InAuCu (Imma)

InAuCu was derived from MgAuCu (Imma; itself made from MgCu2 by substitution) by replacing Mg by In.

Structure relaxed by PBE in the program GPAW. Relaxed separately: the machine-learned potential PET-MAD-S 1.6 and SCAN (VASP).

Computing times, on virtual CPUs of a shared server
Method | k-points | One run
PBE (GPAW) | 9×9×9 | 2.3 min on 4 CPUs
SCAN (VASP) | 9×9×9 | not given
PET-MAD-S 1.6 | n/a | under 1 s on 1 CPU
One run is the wall time to compute the 6-atom cell from scratch, at fixed geometry with those k-points, plus any analysis of its bands, orbitals and charges, which differs between methods.

A machine-learned potential finds that this structure, once disturbed, distorts and gains at least 15 meV per atom. The density of states is a broadened average over interpolated bands, and can be 20% or more from the value at the Fermi level itself.

data_InAuCu
_symmetry_space_group_name_H-M 'Imma'
_symmetry_Int_Tables_number 74
_cell_length_a 5.364
_cell_length_b 5.631
_cell_length_c 7.235
_cell_angle_alpha 90
_cell_angle_beta 90
_cell_angle_gamma 90
loop_
_atom_site_label
_atom_site_fract_x
_atom_site_fract_y
_atom_site_fract_z
In1 0 0.25 0.6163
Cu1 0.25 0.25 0.25
Au1 0 0 0

Method | Formation energy (eV/atom) | Volume per atom (Å³) | Bulk modulus (GPa) | Density of states at E_F (states/eV per atom)
PBE | −0.061 | 18.21 | n/a | 0.35
PET-MAD-S 1.6 | −0.042 | 17.45 | 88 | n/a
SCAN | n/a | 16.97 | n/a | 0.30

It has no band gap in PBE.

At 0 K, PET-MAD-S 1.6 finds it unstable, with imaginary vibration at the zone centre (down to 42i cm⁻¹).